Relaxed structures: TaNb4N5

In TaNb4N5, every N atom was replaced by C or P. Each began in the structure of TaNb4N5, and the atoms and the lattice relaxed within its symmetry.

TaNb4P5 (R-3m), unstable to distortion according to a learned potential, relaxed in PBE (VASP):
{"group": "R-3m", "cell": {"a": 3.585, "c": 43.867}, "sites": [["Nb", "6c", 0, 0, 0.0994], ["Nb", "6c", 0, 0, 0.2997], ["P", "3a", 0, 0, 0], ["P", "6c", 0, 0, 0.1997], ["P", "6c", 0, 0, 0.4001], ["Ta", "3b", 0, 0, 0.5]]}
